Relaxed structures from a DFT study of interstitial C in AlAs (F-43m)

They can include metastable forms and reference structures, such as a clean host or a free molecule. Learned potentials proposed many of the starting structures, and made any amorphous part.

A periodic cell (Al27As27C, charge +2), relaxed in r2SCAN:
55
Lattice="-8.5181 0 8.5181 0 8.5181 8.5181 -8.5181 8.5181 0" pbc="T T T"
Al -0.12 0.082 0.107
Al -0.149 2.722 2.747
Al -2.793 5.625 2.875
Al -5.36 8.19 3.18
As -9.985 9.882 4.245
As -4.271 4.251 4.254
As -7.141 7.07 4.291
Al -2.789 2.855 5.629
Al -5.678 5.665 5.678
Al -8.544 8.534 5.697
Al -2.794 8.464 5.725
Al -5.758 11.379 5.674
As -12.711 9.913 7.031
As -7.134 4.279 7.082
As -9.954 7.09 7.085
As -4.274 7.093 7.101
As -7.116 9.932 7.096
As -9.925 12.775 7.095
Al -5.341 3.158 8.204
Al -8.538 5.7 8.525
Al -2.794 5.712 8.487
Al -11.309 8.527 8.52
Al -5.697 8.52 8.515
Al -8.516 11.354 8.517
Al -2.936 11.385 8.49
Al -5.748 14.203 8.509
As -9.981 4.252 9.876
As -12.729 7.043 9.904
As -7.115 7.102 9.925
As -14.597 9.915 9.919
As -9.924 9.937 9.945
As -4.288 9.938 9.928
As -7.114 12.776 9.941
C -16.369 9.922 9.965
As -12.712 12.842 9.994
As -9.978 15.619 9.991
Al -5.692 11.351 11.347
Al -8.531 14.176 11.342
Al -5.748 5.676 11.363
Al -8.511 8.512 11.359
Al -2.93 8.496 11.373
Al -11.281 11.367 11.361
As -15.697 12.703 12.688
As -9.927 7.096 12.777
As -7.11 9.947 12.771
As -12.719 10 12.838
As -9.939 12.809 12.805
As -12.854 15.601 12.794
Al -5.733 8.523 14.203
Al -8.521 11.35 14.172
Al -17.027 14.19 14.197
Al -11.404 14.211 14.197
As -9.976 10.004 15.616
As -12.854 12.81 15.587
As -15.676 15.701 15.687

A periodic cell (Al27As27C, charge +4), relaxed in r2SCAN:
55
Lattice="-8.5181 0 8.5181 0 8.5181 8.5181 -8.5181 8.5181 0" pbc="T T T"
Al -2.982 3.035 0.214
Al -5.659 2.835 2.855
Al -2.904 5.755 2.885
Al -5.664 8.42 2.863
Al -11.362 8.529 2.867
Al -0.185 3.026 2.98
As -7.141 7.111 4.24
As -4.255 4.269 4.267
As -9.941 9.931 4.269
Al -8.295 3.044 5.527
Al -3.005 8.347 5.508
Al -5.625 5.755 5.63
Al -2.85 2.836 5.679
Al -11.351 5.71 5.687
Al -14.176 8.528 5.67
Al -8.521 8.533 5.695
Al -5.707 11.318 5.703
Al -8.551 14.107 5.661
As -7.062 4.408 7.097
As -9.952 7.128 7.088
As -12.781 9.928 7.097
As -7.102 9.925 7.102
As -9.935 12.73 7.104
As -4.229 7.12 7.161
Al -5.549 3.014 8.352
Al -8.515 5.791 8.522
Al -11.35 8.534 8.513
Al -5.693 8.546 8.528
Al -8.515 11.322 8.522
Al -11.37 14.106 8.499
Al -5.648 14.093 8.545
Al -8.514 16.389 8.524
C -8.449 1.342 8.582
As -12.812 7.115 9.888
As -9.939 9.925 9.932
As -15.701 10.219 9.864
As -7.093 12.724 9.945
As -9.95 4.41 9.967
As -7.079 7.133 9.956
As -4.249 9.918 9.955
As -12.784 12.778 9.992
As -10.024 15.456 10.049
Al -8.513 8.545 11.337
Al -11.337 11.32 11.325
Al -5.676 5.725 11.363
Al -8.484 14.096 11.395
As -12.816 9.968 12.738
As -9.887 7.113 12.793
As -7.084 9.919 12.778
As -9.992 12.748 12.794
As -15.564 12.776 12.774
As -12.768 15.631 12.787
As -15.514 15.454 15.524
As -12.758 12.748 15.564
As -9.697 10.267 15.857

A periodic cell (Al27As27C), relaxed in r2SCAN:
55
Lattice="-8.5181 0 8.5181 0 8.5181 8.5181 -8.5181 8.5181 0" pbc="T T T"
Al -2.798 2.786 0.028
Al -2.845 5.685 2.853
Al -8.861 11.58 3.454
As -7.096 7.13 4.141
As -4.279 4.256 4.233
As -10.103 9.821 4.423
Al -5.706 5.673 5.644
Al -2.909 2.865 5.726
Al -8.49 8.459 5.674
Al -5.739 11.398 5.694
Al -0.098 5.884 5.832
As -12.735 9.839 7.018
As -7.043 4.153 7.104
As -9.869 6.982 7.079
As -4.291 7.114 7.061
As -7.116 9.921 7.088
As -9.961 12.808 7.101
Al -11.29 8.455 8.432
Al -8.451 5.581 8.526
Al -2.818 5.734 8.507
Al -5.7 8.492 8.512
Al -14.216 11.023 8.49
Al -8.537 11.354 8.494
Al -16.759 8.642 8.658
C -15.277 9.629 9.53
As -12.723 7.041 9.839
As -12.805 12.744 9.788
As -7.106 7.061 9.937
As -9.952 9.916 9.892
As -4.272 9.912 9.93
As -7.102 12.768 9.903
As -9.861 15.698 9.909
As -9.893 4.205 10.008
As -15.382 10.957 10.865
Al -14.327 8.476 10.978
Al -8.529 8.513 11.328
Al -2.867 8.466 11.328
Al -5.694 11.338 11.331
Al -11.4 11.381 11.255
Al -14.241 14.063 11.302
Al -8.543 14.18 11.321
As -12.963 9.997 12.602
As -7.094 9.909 12.749
As -9.946 12.727 12.72
As -12.786 15.511 12.702
As -10.003 7.175 12.773
As -15.689 13.029 13.031
Al -14.174 16.966 14.118
Al -11.441 8.588 14.178
Al -8.516 11.339 14.171
Al -11.34 14.145 14.154
As -9.881 9.918 15.644
As -12.724 12.723 15.614
As -15.574 15.677 15.663
Al -14.183 14.144 16.976

A periodic cell (Al27As27C, atomic moments summing to 1 μB), relaxed in r2SCAN:
55
Lattice="-8.5181 0 8.5181 0 8.5181 8.5181 -8.5181 8.5181 0" pbc="T T T"
Al -2.893 5.723 2.869
Al -0.377 3.265 3.248
As -7.074 7.133 4.144
As -4.289 4.256 4.254
As -9.997 9.933 4.31
Al -8.474 8.501 5.63
Al -5.704 11.342 5.65
Al -2.877 2.859 5.708
Al -5.711 5.671 5.665
Al -2.873 8.549 5.704
Al -0.087 5.817 5.835
As -9.875 7.037 7.033
As -12.715 9.84 7.017
As -7.064 4.155 7.119
As -4.284 7.088 7.099
As -7.11 9.933 7.087
As -9.986 12.794 7.153
Al -8.48 5.623 8.497
Al -11.29 8.449 8.452
Al -5.699 8.498 8.51
Al -14.255 10.988 8.457
Al -8.533 11.341 8.515
Al -2.834 11.322 8.509
Al -2.878 5.69 8.565
Al -16.772 8.613 8.617
C -15.24 9.522 9.504
As -12.726 7.041 9.848
As -10.027 4.338 9.925
As -7.111 7.07 9.929
As -9.953 9.91 9.915
As -4.271 9.925 9.923
As -12.88 12.666 9.889
As -7.099 12.768 9.915
As -9.872 15.675 9.915
As -15.455 10.866 10.797
Al -14.26 8.498 11.01
Al -8.529 8.501 11.345
Al -2.832 8.507 11.323
Al -11.397 11.324 11.331
Al -5.695 11.336 11.341
Al -8.531 14.185 11.336
Al -14.234 14.149 11.353
As -12.849 9.889 12.696
As -9.935 12.728 12.729
As -12.754 15.566 12.721
As -9.976 7.146 12.8
As -7.102 9.912 12.765
As -15.676 12.991 13.007
Al -11.337 14.147 14.149
Al -14.177 16.975 14.134
Al -8.528 11.335 14.19
As -12.756 12.735 15.577
As -15.58 15.647 15.642
As -9.873 9.914 15.674
Al -14.18 14.145 16.986

A periodic cell (Al27As27C, charge -2), relaxed in r2SCAN:
55
Lattice="-8.5181 0 8.5181 0 8.5181 8.5181 -8.5181 8.5181 0" pbc="T T T"
Al -0.27 0.351 0.262
Al -2.946 0.021 2.946
As -4.226 4.214 4.229
As -7.06 7.077 4.177
As -9.929 9.935 4.25
Al -5.622 5.675 5.619
Al -8.482 8.485 5.618
Al -11.348 11.301 5.711
As -9.909 7.069 7.043
As -12.837 9.835 7.05
As -7.042 9.89 7.037
As -9.837 12.738 6.998
As -7.054 4.266 7.051
As -4.183 7.077 7.058
As -8.054 15.364 8.082
Al -11.175 14.211 8.445
Al -8.483 5.67 8.482
Al -11.35 8.486 8.481
Al -5.623 8.486 8.479
Al -8.467 11.325 8.472
Al -14.148 11.355 8.472
As -12.801 7.035 9.825
As -6.983 12.726 9.84
As -12.679 12.767 9.842
As -9.917 4.261 9.914
As -7.046 7.07 9.908
As -9.88 9.882 9.887
As -4.252 9.932 9.927
As -15.572 10.057 9.986
As -10.101 15.673 10.098
Al -8.436 14.212 11.157
Al -11.333 5.683 11.339
Al -14.166 8.484 11.262
Al -11.29 11.328 11.291
Al -14.123 14.13 11.299
Al -8.478 8.483 11.359
Al -5.702 11.295 11.355
Al -17.02 11.398 11.388
As -12.701 9.878 12.699
As -15.545 12.741 12.732
As -9.84 12.77 12.67
As -9.821 7.03 12.812
As -7.045 9.834 12.844
As -12.789 15.558 12.784
Al -14.119 11.302 14.12
Al -8.474 11.355 14.144
Al -11.298 14.13 14.115
Al -11.266 8.485 14.164
Al -16.661 14.302 14.286
Al -14.301 16.722 14.31
C -15.123 15.21 15.139
As -12.724 12.737 15.542
As -9.989 10.057 15.569
Al -14.265 14.299 16.669
Al -11.388 11.395 17.019

A periodic cell (Al27As27C, charge -1, atomic moments summing to 0.5 μB), relaxed in r2SCAN:
55
Lattice="-8.5181 0 8.5181 0 8.5181 8.5181 -8.5181 8.5181 0" pbc="T T T"
Al -0.248 0.386 0.396
Al -2.974 0.043 2.948
As -4.236 4.232 4.215
As -7.061 7.082 4.206
As -9.933 9.935 4.245
Al -8.458 2.809 5.649
Al -5.625 5.669 5.634
Al -8.487 8.498 5.629
Al -11.366 11.302 5.682
As -9.903 7.07 7.043
As -12.83 9.834 7.049
As -7.045 9.908 7.038
As -9.855 12.744 6.974
As -7.05 4.255 7.059
As -4.193 7.074 7.07
As -8.119 15.422 7.978
Al -8.485 11.342 8.448
Al -11.193 14.202 8.447
Al -8.478 5.667 8.478
Al -11.338 8.49 8.474
Al -5.634 8.492 8.477
Al -14.137 11.352 8.47
As -12.799 7.036 9.812
As -12.664 12.754 9.845
As -7.048 12.825 9.804
As -9.908 4.255 9.907
As -7.042 7.067 9.901
As -9.871 9.888 9.877
As -4.275 9.955 9.917
As -15.517 10.065 10.036
As -10.114 15.676 10.111
Al -11.328 5.677 11.326
Al -14.139 8.467 11.299
Al -8.472 8.481 11.344
Al -11.284 11.311 11.293
Al -5.715 11.357 11.324
Al -14.107 14.134 11.277
Al -8.486 14.212 11.259
Al -17.023 11.396 11.389
As -12.668 9.855 12.721
As -15.506 12.717 12.703
As -9.851 12.736 12.705
As -9.806 7.015 12.797
As -7.042 9.848 12.813
As -12.797 15.557 12.789
Al -14.109 11.278 14.111
Al -11.288 14.145 14.112
Al -11.25 8.45 14.18
Al -16.665 14.218 14.221
Al -14.295 16.732 14.306
C -15.204 15.24 15.17
As -12.707 12.723 15.516
As -9.953 10 15.601
Al -14.214 14.274 16.645
Al -11.372 11.381 17.018

A periodic cell (Al27As27C, charge +1, atomic moments summing to 0.5 μB), relaxed in r2SCAN:
55
Lattice="-8.5181 0 8.5181 0 8.5181 8.5181 -8.5181 8.5181 0" pbc="T T T"
Al -0.172 0.096 0.132
Al -0.198 2.764 2.726
Al -2.788 5.628 2.875
Al -5.406 8.247 3.021
As -4.26 4.255 4.266
As -7.109 7.08 4.259
As -9.987 9.903 4.255
Al -5.746 11.365 5.638
Al -5.708 0.014 5.715
Al -8.508 2.83 5.68
Al -5.683 5.665 5.683
Al -8.523 8.535 5.663
Al -2.815 8.482 5.703
Al -11.311 11.372 5.652
As -7.098 4.253 7.112
As -9.924 7.092 7.068
As -4.268 7.095 7.097
As -12.685 9.919 7.05
As -7.109 9.937 7.086
As -9.92 12.789 7.101
Al -5.389 3.042 8.342
Al -8.517 5.694 8.516
Al -2.803 5.712 8.504
Al -11.295 8.507 8.518
Al -5.689 8.523 8.51
Al -8.509 11.358 8.514
Al -2.921 11.389 8.483
Al -5.71 14.206 8.514
As -9.993 4.288 9.866
As -12.67 7.001 9.908
As -7.104 7.105 9.93
As -14.746 9.868 9.908
As -9.912 9.936 9.944
As -4.278 9.941 9.929
As -7.098 12.778 9.94
C -16.548 9.975 9.954
As -12.691 12.852 9.989
As -9.987 15.602 9.996
Al -8.524 14.176 11.348
Al -5.725 5.671 11.364
Al -8.504 8.514 11.369
Al -2.916 8.499 11.382
Al -11.294 11.362 11.361
Al -5.679 11.354 11.356
As -15.701 12.715 12.684
As -9.92 7.095 12.787
As -7.095 9.944 12.785
As -12.728 9.972 12.805
As -9.925 12.791 12.806
As -12.845 15.604 12.805
Al -17.009 14.207 14.214
Al -11.385 14.203 14.193
As -9.989 9.989 15.598
As -12.852 12.797 15.566
As -15.664 15.718 15.722

A periodic cell (Al27As27C, charge +2), relaxed in r2SCAN:
55
Lattice="-8.5181 0 8.5181 0 8.5181 8.5181 -8.5181 8.5181 0" pbc="T T T"
Al -5.713 2.891 2.933
Al -2.897 5.703 2.884
As -7.115 7.059 4.213
As -10.039 10.03 4.219
As -4.29 4.306 4.335
Al -8.854 8.254 5.388
Al -5.73 5.7 5.745
Al -2.903 8.542 5.729
Al -2.888 2.887 5.761
Al -0.071 5.696 5.754
As -7.091 9.936 6.203
As -7.151 4.264 7.11
As -10.005 7.1 7.144
As -12.823 9.952 7.115
As -4.392 7.206 7.161
As -9.906 12.719 7.191
C -7.18 9.951 7.974
Al -5.721 2.857 8.517
Al -8.556 5.662 8.521
Al -2.892 5.7 8.509
Al -11.431 8.549 8.544
Al -0.052 8.538 8.51
Al -2.866 11.366 8.517
Al -5.738 14.244 8.528
Al -5.812 8.59 8.69
Al -8.507 11.283 8.716
As -10.018 4.305 9.937
As -15.668 9.957 9.917
As -12.823 12.799 9.927
As -9.986 15.638 9.925
As -12.819 7.105 9.956
As -7.222 7.094 9.994
As -10.004 9.899 10.003
As -4.296 10.026 9.995
As -7.088 12.811 9.985
Al -8.571 2.862 11.281
Al -5.693 5.722 11.329
Al -14.257 8.542 11.314
Al -2.915 8.486 11.335
Al -11.379 11.396 11.331
Al -8.608 14.177 11.326
Al -8.597 8.518 11.45
As -12.781 9.929 12.723
As -15.739 12.86 12.72
As -7.146 9.958 12.801
As -9.987 12.79 12.794
As -12.834 15.64 12.8
As -10.016 7.096 12.851
Al -13.958 11.681 13.876
Al -5.733 8.548 14.218
Al -8.566 11.369 14.207
Al -11.399 14.218 14.2
As -9.987 9.959 15.623
As -15.663 15.642 15.628
As -12.807 12.821 15.651

A periodic cell (Al27As27C, charge +1, atomic moments summing to 0.5 μB), relaxed in r2SCAN:
55
Lattice="-8.5181 0 8.5181 0 8.5181 8.5181 -8.5181 8.5181 0" pbc="T T T"
Al -2.837 5.663 2.833
Al -5.636 2.801 2.874
Al -0.065 2.827 2.859
Al -5.731 8.51 2.853
As -7.184 7.114 4.248
As -4.302 4.315 4.266
As -10.011 10.004 4.334
Al -5.633 0.034 5.649
Al -5.776 5.691 5.665
Al -8.588 8.525 5.681
Al -2.856 8.515 5.694
Al -5.664 11.358 5.693
Al -2.997 2.872 5.773
As -7.141 4.246 7.1
As -9.966 7.093 7.107
As -4.331 7.104 7.051
As -7.091 9.909 7.079
C -10.894 12.689 7.114
As -12.838 9.921 7.158
As -9.164 13.165 7.336
Al -3.097 5.513 8.432
Al -5.78 2.797 8.548
Al -14.148 5.693 8.527
Al -8.54 5.673 8.518
Al -11.37 8.506 8.521
Al -5.677 8.499 8.537
Al -0.061 8.481 8.523
Al -2.848 11.342 8.52
Al -8.295 11.198 8.722
As -10.044 15.506 9.828
As -9.953 4.255 9.933
As -7.116 7.098 9.936
As -4.251 9.923 9.944
As -9.967 9.956 9.941
As -12.776 7.119 9.975
As -15.706 9.902 9.966
As -12.878 12.703 9.983
As -7.024 12.82 10.03
Al -5.678 5.684 11.344
Al -8.521 8.53 11.342
Al -8.594 14.207 11.343
Al -11.339 17.014 11.349
Al -11.393 11.353 11.391
As -15.581 12.742 12.728
As -9.948 7.117 12.766
As -12.806 9.913 12.786
As -7.104 9.941 12.776
As -9.96 12.77 12.778
As -12.773 15.621 12.762
Al -8.214 5.919 13.959
Al -8.546 11.342 14.195
Al -11.371 14.193 14.19
As -9.956 9.926 15.619
As -12.774 12.779 15.622
As -15.527 15.711 15.637

A periodic cell (Al27As27C, charge +1, atomic moments summing to 0.5 μB), relaxed in r2SCAN:
55
Lattice="-8.5181 0 8.5181 0 8.5181 8.5181 -8.5181 8.5181 0" pbc="T T T"
Al -2.858 5.674 2.855
Al -0.3 3.185 3.326
As -4.278 4.24 4.233
As -7.105 7.092 4.159
As -9.999 9.901 4.336
Al -5.705 5.641 5.647
Al -2.884 2.858 5.705
Al -8.475 8.491 5.654
Al -2.902 8.527 5.704
Al -5.729 11.394 5.715
Al -0.122 5.867 5.846
As -9.864 7.019 7.048
As -12.728 9.831 7.01
As -7.081 4.149 7.094
As -4.32 7.094 7.078
As -7.118 9.935 7.095
As -9.988 12.8 7.131
Al -11.283 8.457 8.431
Al -14.258 11.013 8.426
Al -8.462 5.618 8.504
Al -2.87 5.722 8.523
Al -5.705 8.512 8.517
Al -2.82 11.31 8.533
Al -8.546 11.354 8.508
Al -5.68 14.131 8.455
Al -16.787 8.63 8.649
C -15.287 9.612 9.572
As -12.708 7.014 9.814
As -12.899 12.706 9.847
As -7.126 7.092 9.929
As -9.967 9.917 9.899
As -4.271 9.924 9.928
As -7.107 12.763 9.908
As -9.881 15.68 9.909
As -9.92 4.247 9.952
Al -14.305 8.36 11.002
As -15.134 10.841 10.965
Al -5.713 5.677 11.341
Al -8.546 8.523 11.336
Al -2.836 8.511 11.321
Al -5.701 11.334 11.332
Al -11.411 11.361 11.276
Al -8.556 14.165 11.318
As -12.947 9.955 12.635
As -9.966 12.727 12.72
As -12.746 15.57 12.721
As -10.006 7.155 12.772
As -7.105 9.91 12.751
As -15.664 13.034 13.017
Al -5.669 8.458 14.119
Al -8.541 11.329 14.158
Al -11.336 14.159 14.156
As -9.894 9.917 15.65
As -12.728 12.739 15.603
As -15.578 15.669 15.66

A periodic cell (Al27As27C, atomic moments summing to 1 μB), relaxed in r2SCAN:
55
Lattice="-8.5181 0 8.5181 0 8.5181 8.5181 -8.5181 8.5181 0" pbc="T T T"
Al -8.512 8.497 0.02
Al -8.529 11.334 2.843
Al -2.904 5.621 2.875
Al -8.504 5.652 2.869
Al -11.333 8.494 2.857
Al -5.67 8.496 2.856
As -4.332 4.208 4.298
As -7.085 7.08 4.285
As -9.933 9.927 4.284
Al -8.483 2.817 5.707
Al -11.338 5.644 5.705
Al -5.706 5.657 5.744
Al -8.515 8.492 5.685
Al -11.386 11.33 5.694
Al -5.69 11.353 5.67
Al -8.532 14.182 5.687
As -9.983 7.121 7.074
As -4.166 7.064 7.06
As -12.847 9.938 7.091
As -7.098 9.931 7.095
As -9.933 12.74 7.097
As -7.171 4.325 7.211
Al -5.46 8.641 8.357
Al -5.708 2.853 8.542
Al -11.404 8.525 8.5
Al -8.52 11.335 8.533
Al -2.834 11.337 8.518
Al -11.318 14.163 8.54
Al -5.684 14.176 8.528
Al -8.719 5.766 8.667
As -6.391 6.916 9.726
As -12.782 7.08 9.944
As -9.98 9.944 9.91
As -7.104 12.755 9.946
As -10.012 4.192 9.984
C -8.22 7.063 10.035
As -15.615 9.92 9.962
As -4.215 9.953 9.971
As -12.684 12.682 9.954
As -9.919 15.592 9.964
Al -8.726 8.406 11.314
Al -11.313 11.305 11.395
Al -5.724 11.302 11.369
Al -13.989 14.042 11.47
As -7.176 9.837 12.712
As -10.016 7.033 12.825
As -12.774 9.922 12.799
As -15.624 12.779 12.764
As -9.917 12.751 12.807
As -12.733 15.611 12.832
Al -11.326 8.508 14.2
Al -5.723 8.496 14.182
As -9.921 9.923 15.633
As -12.784 12.756 15.623
As -15.629 15.591 15.625

A periodic cell (Al27As27C), relaxed in r2SCAN:
55
Lattice="-8.5181 0 8.5181 0 8.5181 8.5181 -8.5181 8.5181 0" pbc="T T T"
Al -5.71 2.849 2.883
Al -2.909 5.626 2.888
Al -8.504 5.667 2.886
Al -11.326 8.491 2.878
Al -5.678 8.485 2.874
Al -8.544 11.272 2.877
As -7.09 7.084 4.321
As -4.336 4.262 4.352
As -9.929 9.884 4.351
Al -8.485 2.798 5.686
Al -11.39 11.336 5.703
Al -5.684 11.345 5.666
Al -5.715 5.691 5.815
Al -8.499 8.47 5.768
As -4.181 7.132 7.107
As -12.854 9.908 7.06
As -7.073 9.95 7.132
As -9.938 12.778 7.076
As -7.19 4.284 7.214
As -9.97 7.07 7.152
Al -5.713 2.813 8.525
Al -11.428 8.511 8.499
Al -5.409 8.764 8.493
Al -8.519 11.382 8.512
Al -11.326 14.184 8.535
Al -5.689 14.182 8.519
Al -8.514 17.008 8.532
Al -8.7 5.644 8.768
As -6.381 6.857 9.5
As -10.01 9.983 9.851
As -12.68 12.654 9.919
As -10.038 4.132 10.043
C -8.165 7.024 10.042
As -12.796 7.073 9.952
As -15.619 9.898 9.969
As -7.105 12.78 9.952
As -9.919 15.598 9.972
As -4.147 10.048 10.051
Al -8.7 8.472 11.2
Al -11.317 11.312 11.386
Al -14.054 13.993 11.372
As -7.171 9.852 12.671
As -15.635 12.753 12.75
As -9.977 7.072 12.755
As -12.767 9.919 12.791
As -9.922 12.751 12.804
As -12.785 15.578 12.766
Al -5.741 8.487 14.14
Al -8.536 5.682 14.164
Al -11.314 8.502 14.182
Al -11.353 14.159 14.216
As -9.919 9.917 15.623
As -12.787 12.753 15.621
As -15.633 15.591 15.605
Al -11.338 11.344 17.022

A periodic cell (Al27As27C, charge -2), relaxed in r2SCAN:
55
Lattice="-8.5181 0 8.5181 0 8.5181 8.5181 -8.5181 8.5181 0" pbc="T T T"
Al -8.381 5.882 2.595
Al -5.615 2.805 2.811
Al -2.818 5.644 2.837
Al -8.538 11.3 2.836
As -7.053 7.096 4.247
As -4.217 4.216 4.271
As -9.933 9.847 4.289
Al -8.074 3.164 5.32
Al -5.599 5.689 5.675
Al -14.112 8.4 5.713
Al -8.528 8.404 5.715
Al -11.329 11.29 5.711
Al -5.727 11.252 5.744
Al -8.536 14.17 5.704
Al -2.806 8.57 6.004
As -6.915 4.282 7.135
As -9.914 6.935 7.135
As -12.716 9.859 7.147
As -4.268 7.005 7.191
As -7.136 9.818 7.181
As -9.932 12.721 7.15
Al -2.823 10.98 8.468
Al -5.726 14.186 8.467
Al -8.482 5.548 8.559
Al -11.304 8.415 8.568
Al -5.715 8.383 8.615
Al -14.12 11.3 8.588
Al -8.529 11.284 8.588
Al -11.378 14.089 8.621
As -15.722 9.903 9.827
As -9.961 15.695 9.834
As -9.995 4.12 9.891
As -12.808 7.056 9.943
As -7.056 12.751 9.905
As -9.907 9.849 10.042
As -4.279 9.796 10.026
As -7.092 6.944 10.054
As -12.669 12.605 10.114
Al -14.244 8.534 11.321
Al -8.486 8.436 11.451
Al -14.126 14.068 11.464
Al -11.384 16.879 11.454
Al -11.172 11.209 11.718
As -9.682 13.018 12.465
As -6.926 9.853 12.736
As -15.655 12.692 12.834
As -9.992 7.117 12.882
As -12.843 9.808 12.86
As -12.653 15.376 12.957
Al -11.134 13.707 14.327
As -10.177 11.038 14.489
As -15.723 15.692 15.627
As -12.835 12.631 15.727
C -10.389 9.638 15.901
Al -8.896 8.738 16.793

A periodic cell (Al64As64C, charge +2), relaxed in r2SCAN:
129
Lattice="-11.3574 0 11.3574 0 11.3574 11.3574 -11.3574 11.3574 0" pbc="T T T"
Al -0.138 0.078 0.092
Al -0.15 2.745 2.759
Al -8.504 5.669 2.84
Al -2.829 5.677 2.85
Al -5.603 8.461 2.874
Al -8.187 11.039 3.159
As -4.245 4.251 4.251
As -7.08 7.088 4.263
As -9.954 9.897 4.301
As -12.812 12.731 4.279
Al -8.503 2.841 5.666
Al -5.649 5.673 5.676
Al -8.491 8.483 5.708
Al -5.604 11.315 5.733
Al -11.355 11.369 5.706
Al -14.188 14.201 5.681
Al -8.554 14.212 5.681
As -7.081 4.261 7.088
As -9.943 7.098 7.1
As -4.237 7.096 7.097
As -12.771 9.931 7.095
As -7.083 9.931 7.106
As -15.592 12.758 7.077
As -9.925 12.774 7.106
As -12.754 15.613 7.086
Al -5.601 2.867 8.46
Al -8.491 5.704 8.486
Al -11.351 8.525 8.523
Al -5.652 8.513 8.517
Al -2.831 11.337 8.516
Al -14.177 11.358 8.516
Al -8.504 11.355 8.525
Al -11.347 14.199 8.52
Al -5.703 14.203 8.514
Al -14.157 17.046 8.504
As -9.95 4.295 9.903
As -12.77 7.097 9.928
As -7.084 7.104 9.933
As -15.595 9.924 9.922
As -9.927 9.938 9.935
As -4.251 9.94 9.941
As -18.366 12.748 9.87
As -12.759 12.774 9.933
As -7.098 12.779 9.941
As -15.577 15.625 9.927
As -9.93 15.618 9.935
As -12.753 18.466 9.939
Al -8.176 3.15 11.042
Al -5.604 5.73 11.323
Al -2.833 8.512 11.344
Al -14.158 14.205 11.347
Al -2.896 14.22 11.336
Al -11.351 5.706 11.365
Al -14.175 8.518 11.355
Al -8.503 8.527 11.354
Al -16.953 11.36 11.354
Al -11.342 11.358 11.357
Al -5.681 11.356 11.357
Al -8.518 14.198 11.358
Al -11.347 17.031 11.354
Al -5.7 17.043 11.353
Al -8.548 19.875 11.35
As -12.806 4.275 12.726
As -18.373 9.88 12.743
As -15.592 7.079 12.755
As -9.924 7.108 12.771
As -12.759 9.935 12.773
As -7.096 9.94 12.78
C -22.085 12.773 12.79
As -20.317 12.765 12.764
As -15.568 12.778 12.777
As -9.929 12.777 12.776
As -4.263 12.775 12.775
As -12.759 15.62 12.78
As -7.094 15.615 12.776
As -18.369 15.677 12.816
As -9.925 18.447 12.779
As -15.593 18.475 12.799
As -12.811 21.274 12.824
Al -8.55 5.677 14.204
Al -11.347 8.518 14.198
Al -5.699 8.511 14.201
Al -14.158 11.348 14.204
Al -2.89 11.336 14.219
Al -8.517 11.357 14.198
Al -16.945 14.201 14.196
Al -11.341 14.195 14.195
Al -5.678 14.195 14.195
Al -14.172 17.038 14.198
Al -11.351 19.847 14.185
As -21.337 15.525 15.52
As -12.755 7.087 15.612
As -15.575 9.927 15.626
As -9.931 9.935 15.616
As -12.758 12.78 15.619
As -7.093 12.775 15.613
As -15.592 15.636 15.635
As -9.927 15.619 15.616
As -18.475 18.441 15.615
As -12.768 18.461 15.625
As -15.647 21.276 15.635
As -18.373 12.822 15.675
Al -14.158 8.5 17.05
Al -11.345 11.354 17.032
Al -5.697 11.353 17.043
Al -14.171 14.199 17.035
Al -22.693 17.007 17.008
Al -17.044 17.042 17.038
Al -11.349 17.03 17.029
Al -19.88 19.872 17.04
Al -14.2 19.875 17.038
As -9.924 12.782 18.445
As -18.471 15.62 18.44
As -12.754 9.94 18.464
As -15.593 12.804 18.475
As -12.769 15.627 18.459
As -21.299 18.459 18.456
As -15.621 18.459 18.455
As -18.474 21.297 18.473
Al -11.347 14.189 19.845
Al -8.544 11.356 19.875
Al -19.881 17.041 19.872
Al -14.201 17.041 19.871
Al -22.692 19.905 19.905
Al -17.044 19.875 19.873
As -12.806 12.829 21.277
As -15.65 15.64 21.273
As -18.472 18.474 21.294
As -21.324 21.393 21.388
